Computed properties of Mg4Hg4TeSSe6 (Cm)

This crystal was derived from Cd2Zn2SSe3 (R3m; itself made from CdSe by substitution) by replacing Cd by Mg, then replacing 50% of the S by Te in an ordered pattern, then replacing Zn by Hg.

VASP relaxed the cell in PBEsol, with PBE PAW potentials (Mg, S, Se, Te, Hg), a 450 eV cutoff, Gaussian smearing of 0.02 eV. That geometry also served for the hybrid PBE0 (VASP). A copy was also relaxed with the machine-learned potential MACE-MPA-0.

Computing times, on virtual CPUs of a shared Intel Xeon server
Method | k-points | One run
PBEsol (VASP) | 6×4×6 | 3.8 min on 12 CPUs
r2SCAN (VASP) | 6×4×6 | 6.2 min on 16 CPUs
PBE0 (VASP) | 3×2×3 | 6.9 min on 16 CPUs
MACE-MPA-0 | n/a | under 1 s on 1 CPU
One run is the wall time to compute the 16-atom cell from scratch, at fixed geometry with those k-points, plus any analysis of its bands, orbitals and charges, which differs between methods.

Spin-orbit coupling is left out of the properties listed below, though the crystal holds Hg and Te. The formation energy's elemental references include the S8 molecule. PBE0 is a global hybrid on PBE. PBE0 typically makes a semiconductor's gap 0.5 eV too wide.

data_Mg4Hg4TeSSe6
_symmetry_space_group_name_H-M 'Cm'
_symmetry_Int_Tables_number 8
_cell_length_a 27.917
_cell_length_b 4.301
_cell_length_c 7.436
_cell_angle_alpha 90
_cell_angle_beta 94.99
_cell_angle_gamma 90
loop_
_atom_site_label
_atom_site_fract_x
_atom_site_fract_y
_atom_site_fract_z
Te1 0.4641 0 0.1532
S1 0.9657 0 0.6545
Hg1 0.002 0 0.9809
Hg2 0.4964 0 0.5142
Hg3 0.6323 0 0.8761
Hg4 0.1234 0 0.3768
Se1 0.8418 0 0.2891
Se2 0.3449 0 0.7748
Se3 0.7274 0 0.9089
Se4 0.2203 0 0.4072
Se5 0.0967 0 0.0265
Se6 0.5924 0 0.539
Mg1 0.3643 0 0.121
Mg2 0.8771 0 0.6278
Mg3 0.749 0 0.2564
Mg4 0.252 0 0.7437

Property | PBEsol | PBE0 | MACE-MPA-0
Band gap (eV) | 0.00 | 1.39 | n/a
Formation energy (eV/atom) | −0.676 | n/a | −0.701
Volume per atom (Å³) | 27.80 | n/a | 29.32
Bulk modulus (GPa) | n/a | n/a | 39

It has no band gap in PBEsol.

At 0 K, MACE-MPA-0 finds no imaginary vibration in a supercell of 32 atoms.